Relaxed structures: Hf5N4

Films of Hf5N4 with (100) faces were cut to different thicknesses. Each has the bulk's composition, and bare surfaces. The in-plane lattice was held at the bulk's, and all atoms relaxed.

Hf5N4 (I4/m), relaxed in r2SCAN:
{"group": "I4/m", "cell": {"a": 7.11, "c": 4.574}, "sites": [["Hf", "2a", 0, 0, 0], ["Hf", "8h", 0.1043, 0.6955, 0.5], ["N", "8h", 0.0991, 0.6968, 0]]}

The (100) surface of Hf5N4 (I4/m), 3.5 Å film, relaxed in r2SCAN:
9
Lattice="7.1105 0 0 0 4.574 0 0 0 15.8028" pbc="T T F"
N 6.832 0 6.42
Hf 6.747 2.287 6.482
N 1.467 2.287 7.424
Hf 1.493 0 7.64
Hf 3.555 2.287 7.901
Hf 5.617 0 8.163
N 5.644 2.287 8.379
Hf 0.363 2.287 9.32
N 0.279 0 9.383

The (100) surface of Hf5N4 (I4/m), 3.5 Å film, relaxed in PBEsol:
9
Lattice="7.086 0 0 0 4.5315 0 0 0 15.8028" pbc="T T F"
N 6.765 0 6.429
Hf 6.692 2.266 6.505
N 1.471 2.266 7.384
Hf 1.474 0 7.597
Hf 3.543 2.266 7.901
Hf 5.612 0 8.206
N 5.615 2.266 8.418
Hf 0.394 2.266 9.298
N 0.32 0 9.374

The (100) surface of Hf5N4 (I4/m), 7.1 Å film, relaxed in r2SCAN:
18
Lattice="7.1105 0 0 0 4.574 0 0 0 19.3459" pbc="T T F"
N 6.584 0 6.507
Hf 6.575 2.287 6.593
N 1.455 2.287 7.145
Hf 1.435 0 7.307
Hf 3.494 2.287 8.032
N 5.692 2.287 8.488
Hf 5.658 0 8.57
N 0.706 0 9.28
Hf 0.683 2.287 9.333
Hf 2.872 0 10.013
N 2.849 2.287 10.066
Hf 5.008 2.287 10.776
N 4.974 0 10.858
Hf 0.061 0 11.314
Hf 2.121 2.287 12.039
N 2.1 0 12.2
Hf 4.091 0 12.753
N 4.081 2.287 12.839

The (100) surface of Hf5N4 (I4/m), 7.1 Å film, relaxed in PBEsol:
18
Lattice="7.086 0 0 0 4.5315 0 0 0 19.3459" pbc="T T F"
N 6.543 0 6.515
Hf 6.528 2.266 6.617
N 1.451 2.266 7.144
Hf 1.407 0 7.314
Hf 3.479 2.266 8.021
N 5.667 2.266 8.522
Hf 5.648 0 8.59
N 0.697 0 9.297
Hf 0.693 2.266 9.318
Hf 2.85 0 10.028
N 2.846 2.266 10.048
N 4.962 0 10.824
Hf 4.981 2.266 10.756
Hf 0.064 0 11.324
Hf 2.136 2.266 12.032
N 2.092 0 12.202
Hf 4.101 0 12.728
N 4.086 2.266 12.831

The (100) surface of Hf5N4 (I4/m), 10.6 Å film, relaxed in r2SCAN:
27
Lattice="7.1105 0 0 0 4.574 0 0 0 22.889" pbc="T T F"
N 6.586 0 6.506
Hf 6.531 2.287 6.588
N 1.402 2.287 7.184
Hf 1.419 0 7.304
Hf 3.471 2.287 7.983
Hf 5.682 0 8.549
N 5.685 2.287 8.513
N 0.68 0 9.295
Hf 0.703 2.287 9.344
N 2.855 2.287 10.044
Hf 2.828 0 10.073
N 4.95 0 10.712
Hf 4.967 2.287 10.708
Hf 0 0 11.444
N 2.16 0 12.177
Hf 2.143 2.287 12.181
Hf 4.283 0 12.816
N 4.255 2.287 12.845
Hf 6.408 2.287 13.545
N 6.43 0 13.594
Hf 1.429 0 14.34
N 1.425 2.287 14.376
Hf 3.639 2.287 14.906
Hf 5.692 0 15.585
N 5.708 2.287 15.705
Hf 0.579 2.287 16.301
N 0.525 0 16.383

The (100) surface of Hf5N4 (I4/m), 10.6 Å film, relaxed in PBEsol:
27
Lattice="7.086 0 0 0 4.5315 0 0 0 22.889" pbc="T T F"
N 6.547 0 6.511
Hf 6.511 2.266 6.617
N 1.417 2.266 7.186
Hf 1.401 0 7.318
Hf 3.464 2.266 7.993
N 5.659 2.266 8.54
Hf 5.675 0 8.573
N 0.678 0 9.314
Hf 0.707 2.266 9.335
N 2.842 2.266 10.044
Hf 2.811 0 10.088
N 4.94 0 10.717
Hf 4.936 2.266 10.703
Hf 0 0 11.444
N 2.146 0 12.172
Hf 2.15 2.266 12.186
Hf 4.275 0 12.801
N 4.244 2.266 12.845
N 6.408 0 13.575
Hf 6.379 2.266 13.554
Hf 1.411 0 14.316
N 1.427 2.266 14.349
Hf 3.622 2.266 14.896
Hf 5.685 0 15.571
N 5.669 2.266 15.703
Hf 0.575 2.266 16.272
N 0.539 0 16.378

The (100) surface of Hf5N4 (I4/m), 14.2 Å film, relaxed in r2SCAN:
36
Lattice="7.1105 0 0 0 4.574 0 0 0 26.432" pbc="T T F"
N 6.58 0 6.502
Hf 6.529 2.287 6.585
N 1.411 2.287 7.175
Hf 1.414 0 7.298
Hf 3.475 2.287 7.971
Hf 5.672 0 8.546
N 5.695 2.287 8.506
N 0.683 0 9.282
Hf 0.705 2.287 9.339
N 2.85 2.287 10.039
Hf 2.839 0 10.062
N 4.947 0 10.729
Hf 4.968 2.287 10.679
Hf 7.106 0 11.41
N 2.148 0 12.17
Hf 2.177 2.287 12.16
Hf 4.3 0 12.825
N 4.266 2.287 12.845
N 6.399 0 13.587
Hf 6.365 2.287 13.607
Hf 1.378 0 14.272
N 1.407 2.287 14.262
Hf 3.559 2.287 15.022
N 5.719 2.287 15.703
Hf 5.698 0 15.753
N 0.705 0 16.393
Hf 0.716 2.287 16.37
Hf 2.85 0 17.093
N 2.872 2.287 17.15
N 4.97 0 17.926
Hf 4.993 2.287 17.887
Hf 0.08 0 18.461
Hf 2.142 2.287 19.134
N 2.144 0 19.257
Hf 4.137 0 19.847
N 4.086 2.287 19.93

The (100) surface of Hf5N4 (I4/m), 14.2 Å film, relaxed in PBEsol:
36
Lattice="7.086 0 0 0 4.5315 0 0 0 26.432" pbc="T T F"
N 6.538 0 6.513
Hf 6.504 2.266 6.619
N 1.417 2.266 7.184
Hf 1.393 0 7.319
Hf 3.464 2.266 7.989
N 5.666 2.266 8.54
Hf 5.664 0 8.577
N 0.677 0 9.309
Hf 0.706 2.266 9.335
N 2.834 2.266 10.042
Hf 2.816 0 10.088
N 4.933 0 10.734
Hf 4.935 2.266 10.683
Hf 7.081 0 11.426
N 2.133 0 12.168
Hf 2.179 2.266 12.175
Hf 4.288 0 12.817
N 4.252 2.266 12.854
N 6.376 0 13.578
Hf 6.341 2.266 13.615
Hf 1.364 0 14.257
N 1.41 2.266 14.264
Hf 3.548 2.266 15.007
Hf 5.694 0 15.749
N 5.696 2.266 15.698
Hf 0.727 2.266 16.344
N 0.709 0 16.39
Hf 2.837 0 17.097
N 2.866 2.266 17.123
N 4.963 0 17.892
Hf 4.965 2.266 17.855
Hf 0.079 0 18.443
Hf 2.15 2.266 19.113
N 2.126 0 19.248
Hf 4.125 0 19.813
N 4.091 2.266 19.919
